Crystal record: CrFe2Co (I4/mmm)

CrFe2Co was built from MnFe2Co (Immm; itself made from Fe by substitution) by replacing Mn by Cr.

We optimised the atoms and lattice with plane-wave PBEsol in VASP, keeping the symmetry. For comparison we relaxed it with the machine-learned potential MACE-MPA-0.

Computing times, on virtual CPUs of a shared server
Method | k-points | One run
PBEsol (VASP) | 14×14×14 | 2.9 min on 2 CPUs
MACE-MPA-0 | n/a | under 1 s on 1 CPU
One run is the wall time to compute the 4-atom cell from scratch, at fixed geometry with those k-points, plus any analysis of its bands, orbitals and charges, which differs between methods.

The cell's proportions changed by 42% as it relaxed. Bulk CrFe2Co was computed with parallel spins. At its relaxed geometry under PBEsol, the lower of two antiparallel starts ends about 20 meV per magnetic atom higher, and no other order was tried.

Property | Method and value
Formation energy (eV/atom) | MACE-MPA-0 gives 0.062
Volume per atom (Å³) | MACE-MPA-0 gives 11.11
Bulk modulus (GPa) | MACE-MPA-0 gives 115

At 0 K, MACE-MPA-0 finds no imaginary vibration in a supercell of 32 atoms. In PBEsol it is unstable against its elements.

The crystal is tetragonal (I4/mmm). Its primitive cell in POSCAR format:
CrFe2Co
1.0
-3.4556 0 0
0 3.4556 0
1.7278 -1.7278 -3.4765
Cr Fe Co
1 2 1
Direct
0 0 0
0.25 0.75 0.5
0.75 0.25 0.5
0.5 0.5 0